Orthorhombic WTe2CrO12 from first principles

WTe2CrO12 was modelled from W3MoO12 (Pmm2; itself made from WO3 by substitution) by replacing Mo by Cr, then replacing 66.7% of the W by Te in an ordered pattern.

PBE: plane-wave DFT (VASP), gave the structure
PET-MAD-S 1.6: machine-learned potential, relaxed for itself

Computing times, on virtual CPUs of a shared server
Method | k-points | One run
PBE (VASP) | 6×3×8 | 3.6 min on 4 CPUs
PET-MAD-S 1.6 | n/a | under 1 s on 1 CPU
One run is the wall time to compute the 16-atom cell from scratch, at fixed geometry with those k-points, plus any analysis of its bands, orbitals and charges, which differs between methods.

A machine-learned potential finds that this structure, once disturbed, distorts and gains at least 68 meV per atom. The properties listed below are for a state without spin. Of similar compositions that were left so, about one in seven turned out to have a magnetic state that lies lower, so the missing moment may come from the set-up.

The crystal is orthorhombic (Pmm2). Its primitive cell in fractional coordinates:
a, b, c = 5.309, 10.589, 3.877 Å; α, β, γ = 90°, 90°, 90°
O 0.5 0 0.5188
O 0 0.2393 0.503
O 0.2639 0.119 0.0168
O 0.248 0.3732 0.0055
O 0.752 0.3732 0.0055
O 0.7361 0.119 0.0168
O 0.5 0.5 0.4986
O 0 0.7607 0.503
O 0.248 0.6268 0.0055
O 0.2639 0.881 0.0168
O 0.7361 0.881 0.0168
O 0.752 0.6268 0.0055
Cr 0.5 0 0.9242
Te 0 0.2425 0.0023
Te 0 0.7575 0.0023
W 0.5 0.5 0.9588

Cr has 5 O at 1.57 to 1.81 Å; Te has 6 O at 1.91 to 1.94 Å; W has 6 O at 1.78 to 2.09 Å.

Method | Formation energy (eV/atom) | Volume per atom (Å³)
PBE | −1.210 | 13.62
PET-MAD-S 1.6 | n/a | 13.26

It has no band gap in PBE.

At 0 K, PET-MAD-S 1.6 finds it unstable, with imaginary vibration at the zone centre (down to 161i cm⁻¹).